AuAgF6 (P312)

The starting structure is a calculated one from the Alexandria database (agm005746577). Relaxed with r2SCAN (GPAW) in place of r2SCAN (our DFT code), this cell has a mean distance from the F site to its first shell of neighbours of 1.99 Å in place of 1.95 Å, so its geometry is uncertain.

How was it computed?
Our DFT code relaxed the cell in r2SCAN, with our DFT code's soft PAW datasets, plane waves to 500 eV, Gaussian smearing of 0.02 eV. That geometry also served for the hybrid HSE06 (our DFT code). A copy was also relaxed with PBEsol (our DFT code).

Computing times, on virtual CPUs of a shared AMD EPYC server
Method | k-points | One run
r2SCAN (our DFT code) | 6×6×5 | 52 s on 1 CPU
r2SCAN (GPAW) | 6×6×5 | not given
PBEsol (our DFT code) | 6×6×5 | 22 s on 1 CPU
r2SCAN-L (VASP) | 6×6×5 | not given
r2SCAN+SOC (our DFT code) | 6×6×5 | 74 s on 1 CPU
HISS+SOC (our DFT code) | 3×3×3 | 2.2 min on 2 CPUs
HSE06 (our DFT code) | 3×3×3 | 44 s on 1 CPU
One run is the wall time to compute the 8-atom cell from scratch, at fixed geometry with those k-points, plus any analysis of its bands, orbitals and charges, which differs between methods. Semilocal runs correct the energies, forces and stresses of HSE06 (our DFT code) for a coarse k-mesh, and a single run's time leaves them out.

The HSE06 k-mesh is coarse, which can put its gap about 0.1 eV off.

Where are the atoms?
The crystal is trigonal, P312 (No. 149), with a = 5.134 Å, c = 5.143 Å. Its sites are F 6l (0.0304, 0.3598, 0.274); Ag 1a (0, 0, 0); Au 1d (1/3, 2/3, 1/2).

What does the calculation predict?
Band gap (eV): r2SCAN gives 0.79, HSE06 gives 1.48, PBEsol gives 0.55
Formation energy (eV/atom): r2SCAN gives −1.199, PBEsol gives −1.047
Volume per atom (Å³): r2SCAN gives 14.68, PBEsol gives 14.60
Bulk modulus (GPa): PBEsol gives 40
Harmonic-mean electron mass (m_e): r2SCAN gives 1.316, HSE06 gives 1.337, PBEsol gives 1.152
Shear modulus (GPa): PBEsol gives 13

In r2SCAN the gap is indirect; the valence edge is mainly Ag d and F p; the conduction edge is mainly F p and Au d. In GPAW, r2SCAN gives a band gap of 0.53 eV and a harmonic-mean electron mass of 1.162 m_e. Local-orbital LDA in the program SIESTA disagrees on the volume per atom, giving 13.27 Å³. LDA in the program Quantum ESPRESSO disagrees on the volume per atom, giving 13.50 Å³.

What has been measured?
A sample of this composition has been made, with a cell that fits R-3 (quoted by Mazej et al., 2007).

What is known of its stability?
At 0 K, PBEsol finds no imaginary vibration at the zone centre.